Computed properties of CdHg3Mg2O6 (P1)

This crystal was derived from Hg2ZnO3 (Cmc21) by replacing Zn by Mg, then replacing 25% of the Hg by Cd in an ordered pattern.

How was it computed?
VASP relaxed the cell in r2SCAN, with PBE PAW potentials (O, Mg, Cd, Hg), a 520 eV cutoff, Gaussian smearing of 0.02 eV. That geometry also served for the hybrid HSE06 (VASP). A copy was also relaxed with PBEsol (VASP).

Computing times, on virtual CPUs of a shared Intel Xeon server
Method | k-points | One run
r2SCAN (VASP) | 5×5×5 | not given
r2SCAN (GPAW) | 5×5×5 | 11 min on 8 CPUs
PBEsol (VASP) | 5×5×5 | not given
MS0 (VASP) | 5×5×5 | not given
revTPSS (VASP) | 5×5×5 | not given
HSE12 (VASP) | 3×3×3 | not given
HSE06 (VASP) | 3×3×3 | not given
One run is the wall time to compute the 12-atom cell from scratch, at fixed geometry with those k-points, plus any analysis of its bands, orbitals and charges, which differs between methods.

Spin-orbit coupling is left out of the properties listed below, though the crystal holds Hg.

What does the calculation predict?
Method | Band gap (eV) | Formation energy (eV/atom) | Volume per atom (Å³)
r2SCAN | 0.25 | −1.290 | 15.31
HSE06 | 1.15 | n/a | n/a
PBEsol | 0.00 | −1.191 | 15.22

The r2SCAN gap is so narrow that the bands may be crossed or inverted. The hybrid HSE12 in the program VASP disagrees on the band gap, giving 1.53 eV.

What is known of its stability?
At 0 K, the machine-learned potential MACE-MPA-0 finds no imaginary vibration at the zone centre.

Where are the atoms?
The crystal is triclinic, P1 (No. 1), with a = 5.570 Å, b = 6.161 Å, c = 6.170 Å, α = 119.8°, β = 90.0°, γ = 90.0°. Its sites are O (0.134, 0.623, 0.635), (0.638, 0.378, 0.377), (0.594, 0.669, 0.967), (0.081, 0.339, 0.033), (0.584, 0.970, 0.668), (0.081, 0.023, 0.322); Mg (0.484, 0.661, 0.661), (0.988, 0.340, 0.340); Cd (0.996, 0.664, 0.988); Hg (0.502, 0.335, 0.013), (0.008, 0.988, 0.665), (0.502, 0.011, 0.332). Mg has 4 O at 1.95 to 1.97 Å; Cd has 4 O at 2.20 to 2.24 Å; Hg has 4 O at 2.24 to 2.37 Å.